Relaxed structures: MnAl

In MnAl, every Mn atom was replaced by Mg, Cr, Fe or Cu. Each began in the structure of MnAl, and the atoms and the lattice relaxed within its symmetry.

MnAl (P4/mmm), spin-polarized, relaxed in AM05 (VASP):
{"group": "P4/mmm", "cell": {"a": 2.737, "c": 3.397}, "sites": [["Al", "1d", 0.5, 0.5, 0.5], ["Mn", "1a", 0, 0, 0]]}

MnAl (P4/mmm), spin-polarized, relaxed in rSCAN (GPAW):
{"group": "P4/mmm", "cell": {"a": 2.716, "c": 3.624}, "sites": [["Al", "1d", 0.5, 0.5, 0.5], ["Mn", "1a", 0, 0, 0]]}

MgAl (P4/mmm), relaxed in AM05 (VASP):
{"group": "P4/mmm", "cell": {"a": 2.97, "c": 4.274}, "sites": [["Al", "1d", 0.5, 0.5, 0.5], ["Mg", "1a", 0, 0, 0]]}

MgAl (P4/mmm), relaxed in BEEF-vdW (VASP):
{"group": "P4/mmm", "cell": {"a": 2.988, "c": 4.286}, "sites": [["Al", "1d", 0.5, 0.5, 0.5], ["Mg", "1a", 0, 0, 0]]}

MgAl (P4/mmm), relaxed in rSCAN (GPAW):
{"group": "P4/mmm", "cell": {"a": 2.979, "c": 4.261}, "sites": [["Al", "1d", 0.5, 0.5, 0.5], ["Mg", "1a", 0, 0, 0]]}

MgAl (P4/mmm), relaxed in HSE06 (our DFT code):
{"group": "P4/mmm", "cell": {"a": 2.999, "c": 4.251}, "sites": [["Al", "1d", 0.5, 0.5, 0.5], ["Mg", "1a", 0, 0, 0]]}

MgAl (P4/mmm), relaxed in LDA (CP2K):
{"group": "P4/mmm", "cell": {"a": 2.968, "c": 4.248}, "sites": [["Al", "1d", 0.5, 0.5, 0.5], ["Mg", "1a", 0, 0, 0]]}

CrAl (Pm-3m), spin-polarized, not the ground state, relaxed in AM05 (VASP):
{"group": "Pm-3m", "cell": {"a": 3.004}, "sites": [["Al", "1b", 0.5, 0.5, 0.5], ["Cr", "1a", 0, 0, 0]]}

CrAl (Pm-3m), spin-polarized, not the ground state, relaxed in BEEF-vdW (VASP):
{"group": "Pm-3m", "cell": {"a": 3.034}, "sites": [["Al", "1b", 0.5, 0.5, 0.5], ["Cr", "1a", 0, 0, 0]]}

CrAl (Pm-3m), spin-polarized, not the ground state, relaxed in rSCAN (GPAW):
{"group": "Pm-3m", "cell": {"a": 3.031}, "sites": [["Al", "1b", 0.5, 0.5, 0.5], ["Cr", "1a", 0, 0, 0]]}

CrAl (Pm-3m), spin-polarized, not the ground state, relaxed in HSE06 (our DFT code):
{"group": "Pm-3m", "cell": {"a": 3.044}, "sites": [["Al", "1b", 0.5, 0.5, 0.5], ["Cr", "1a", 0, 0, 0]]}

CrAl (Pm-3m), spin-polarized, not the ground state, relaxed in LDA (CP2K):
{"group": "Pm-3m", "cell": {"a": 2.967}, "sites": [["Al", "1b", 0.5, 0.5, 0.5], ["Cr", "1a", 0, 0, 0]]}

FeAl (Pm-3m), spin-polarized, relaxed in BEEF-vdW (VASP):
{"group": "Pm-3m", "cell": {"a": 2.878}, "sites": [["Al", "1b", 0.5, 0.5, 0.5], ["Fe", "1a", 0, 0, 0]]}

FeAl (Pm-3m), spin-polarized, relaxed in rSCAN (GPAW):
{"group": "Pm-3m", "cell": {"a": 2.856}, "sites": [["Al", "1b", 0.5, 0.5, 0.5], ["Fe", "1a", 0, 0, 0]]}

FeAl (Pm-3m), spin-polarized, relaxed in HSE06 (our DFT code) (doubtful):
{"group": "Pm-3m", "cell": {"a": 2.989}, "sites": [["Al", "1b", 0.5, 0.5, 0.5], ["Fe", "1a", 0, 0, 0]]}

CuAl (P4/mmm), relaxed in AM05 (VASP):
{"group": "P4/mmm", "cell": {"a": 2.829, "c": 3.256}, "sites": [["Al", "1d", 0.5, 0.5, 0.5], ["Cu", "1a", 0, 0, 0]]}

CuAl (P4/mmm), relaxed in BEEF-vdW (VASP):
{"group": "P4/mmm", "cell": {"a": 2.865, "c": 3.324}, "sites": [["Al", "1d", 0.5, 0.5, 0.5], ["Cu", "1a", 0, 0, 0]]}

CuAl (P4/mmm), relaxed in rSCAN (GPAW):
{"group": "P4/mmm", "cell": {"a": 2.831, "c": 3.272}, "sites": [["Al", "1d", 0.5, 0.5, 0.5], ["Cu", "1a", 0, 0, 0]]}

CuAl (P4/mmm), relaxed in HSE06 (our DFT code):
{"group": "P4/mmm", "cell": {"a": 2.91, "c": 3.158}, "sites": [["Al", "1d", 0.5, 0.5, 0.5], ["Cu", "1a", 0, 0, 0]]}
